Relaxed structures: SnP3

A uniaxial stress strained SnP3 along [0001]. Positive strain is tensile. The atoms and the rest of the lattice relaxed, so that the only stress is the imposed one.

SnP3 (R-3m), relaxed in PBE:
{"group": "R-3m", "cell": {"a": 7.46, "c": 10.771}, "sites": [["P", "18h", 0.0282, 0.5141, 0.7156], ["Sn", "6c", 0, 0, 0.255]]}

SnP3 (R-3m), +1.5% uniaxial strain along [0001], relaxed in PBE:
{"group": "R-3m", "cell": {"a": 7.437, "c": 10.933}, "sites": [["P", "18h", 0.0272, 0.5136, 0.7146], ["Sn", "6c", 0, 0, 0.2537]]}

SnP3 (R-3m), +3% uniaxial strain along [0001], relaxed in PBE:
{"group": "R-3m", "cell": {"a": 7.415, "c": 11.094}, "sites": [["P", "18h", 0.0261, 0.513, 0.7136], ["Sn", "6c", 0, 0, 0.2526]]}

SnP3 (R-3m), +4.5% uniaxial strain along [0001], relaxed in PBE:
{"group": "R-3m", "cell": {"a": 7.392, "c": 11.256}, "sites": [["P", "18h", 0.025, 0.5125, 0.7127], ["Sn", "6c", 0, 0, 0.2516]]}

SnP3 (R-3m), +4.5% uniaxial strain along [0001], other dimensions held, relaxed in PBE:
{"group": "R-3m", "cell": {"a": 7.46, "c": 11.256}, "sites": [["P", "18h", 0.0269, 0.5135, 0.7125], ["Sn", "6c", 0, 0, 0.2527]]}
